Relaxed structures: In4Se3S

Sheets with different numbers of (001) layers were taken from layered In4Se3S, stacked as in the bulk. Indices refer to the conventional cell of the ordered crystal (Pm). On the hexagonal axes of the simpler crystal in which S and Se aren't told apart, (001) is of the type {0001}. Each sheet stands free in vacuum, and its atoms and in-plane lattice relaxed.

A sheet of In4Se3S (Pm), 1 layer, relaxed in r2SCAN+D3(BJ) (VASP):
8
Lattice="6.885 0 0 0 3.9777 0 0 0 18.3881" pbc="T T F"
Se 4.591 0 6.498
S 1.149 1.989 6.678
In 0.019 0 7.79
In 3.426 1.989 7.792
In 0.004 0 10.58
In 3.444 1.989 10.581
Se 4.593 0 11.873
Se 1.149 1.989 11.877

A sheet of In4Se3S (Pm), 1 layer, relaxed in PBE+D3(BJ) (VASP):
8
Lattice="6.9027 0 0 0 3.9876 0 0 0 18.3881" pbc="T T F"
Se 4.602 0 6.468
S 1.152 1.994 6.655
In 0.018 0 7.785
In 3.435 1.994 7.789
In 0.004 0 10.582
In 3.453 1.994 10.584
Se 4.605 0 11.902
Se 1.152 1.994 11.904

A sheet of In4Se3S (Pm), 2 layers, relaxed in r2SCAN+D3(BJ) (VASP):
16
Lattice="6.8902 0 0 0 3.9805 0 0 0 26.6399" pbc="T T F"
Se 4.597 0 6.425
S 1.158 1.99 6.604
In 0.024 0 7.71
In 3.435 1.99 7.722
In 0.007 0 10.497
In 3.455 1.99 10.513
Se 4.608 0 11.8
Se 1.15 1.99 11.789
Se 2.301 0 14.842
S 5.749 1.99 14.996
In 4.624 0 16.112
In 1.129 1.99 16.124
In 4.608 0 18.904
In 1.151 1.99 18.912
Se 2.308 0 20.194
Se 5.746 1.99 20.206

A sheet of In4Se3S (Pm), 2 layers, relaxed in PBE+D3(BJ) (VASP):
16
Lattice="6.9115 0 0 0 3.992 0 0 0 26.6399" pbc="T T F"
Se 4.607 0 6.462
S 1.161 1.996 6.646
In 0.021 0 7.766
In 3.443 1.996 7.785
In 0.006 0 10.559
In 3.463 1.996 10.581
Se 4.623 0 11.885
Se 1.15 1.996 11.874
Se 2.31 0 14.756
S 5.77 1.996 14.914
In 4.641 0 16.045
In 1.135 1.996 16.06
In 4.623 0 18.842
In 1.155 1.996 18.852
Se 2.318 0 20.157
Se 5.765 1.996 20.169
